Relaxed structures: Sc3Co2Zn

Films of Sc3Co2Zn were cut with (110) or (101) faces. Each has the bulk's composition, and bare surfaces. Indices refer to the conventional cell of the ordered crystal (P4/mmm). The in-plane lattice was held at the bulk's, and all atoms relaxed.

Sc3Co2Zn (P4/mmm), relaxed in r2SCAN (VASP):
{"group": "P4/mmm", "cell": {"a": 3.116, "c": 9.974}, "sites": [["Co", "2h", 0.5, 0.5, 0.1591], ["Sc", "1a", 0, 0, 0], ["Sc", "2g", 0, 0, 0.3119], ["Zn", "1d", 0.5, 0.5, 0.5]]}

The (110) surface of Sc3Co2Zn (P4/mmm), 8.7 Å film, relaxed in r2SCAN (VASP):
24
Lattice="9.9741 0 0 0 4.4064 0 0 0 19.5609" pbc="T T F"
Sc 0 2.203 6.432
Sc 3.06 2.203 6.372
Sc 6.914 2.203 6.372
Zn 4.987 0 6.64
Co 1.604 0 6.727
Co 8.37 0 6.727
Zn 4.987 2.203 8.468
Co 1.601 2.203 8.614
Co 8.373 2.203 8.614
Sc 0 0 8.702
Sc 3.097 0 8.69
Sc 6.877 0 8.69
Co 1.601 0 10.947
Co 8.373 0 10.947
Sc 0 2.203 10.859
Sc 3.097 2.203 10.871
Sc 6.877 2.203 10.871
Zn 4.987 0 11.093
Co 1.604 2.203 12.834
Co 8.37 2.203 12.834
Zn 4.987 2.203 12.921
Sc 0 0 13.129
Sc 3.06 0 13.188
Sc 6.914 0 13.188

The (110) surface of Sc3Co2Zn (P4/mmm), 8.7 Å film, relaxed in PBEsol (VASP):
24
Lattice="9.8411 0 0 0 4.375 0 0 0 19.5609" pbc="T T F"
Sc 3.025 2.188 6.408
Sc 6.816 2.188 6.408
Sc 0 2.188 6.472
Zn 4.921 0 6.657
Co 1.589 0 6.76
Co 8.252 0 6.76
Zn 4.921 2.188 8.508
Co 1.584 2.188 8.606
Co 8.257 2.188 8.606
Sc 0 0 8.717
Sc 3.059 0 8.703
Sc 6.782 0 8.703
Sc 0 2.188 10.844
Sc 3.059 2.188 10.857
Sc 6.782 2.188 10.857
Co 1.584 0 10.955
Co 8.257 0 10.955
Zn 4.921 0 11.053
Co 1.589 2.188 12.801
Co 8.252 2.188 12.801
Zn 4.921 2.188 12.904
Sc 0 0 13.088
Sc 3.025 0 13.152
Sc 6.816 0 13.152

The (101) surface of Sc3Co2Zn (P4/mmm), 8.9 Å film, relaxed in r2SCAN (VASP):
18
Lattice="10.4494 0 0 0 3.1158 0 0 0 20.9092" pbc="T T F"
Sc 6.565 0 6.657
Co 1.091 1.558 6.897
Zn 4.213 1.558 7.234
Sc 9.63 0 7.512
Co 7.537 1.558 8.432
Sc 2.133 0 8.456
Sc 5.572 0 9.487
Co 0.122 1.558 9.486
Sc 8.571 0 10.455
Zn 3.347 1.558 10.455
Sc 1.121 0 11.423
Co 6.571 1.558 11.423
Sc 4.56 0 12.453
Co 9.605 1.558 12.477
Sc 7.513 0 13.397
Zn 2.481 1.558 13.675
Co 5.602 1.558 14.013
Sc 0.128 0 14.253
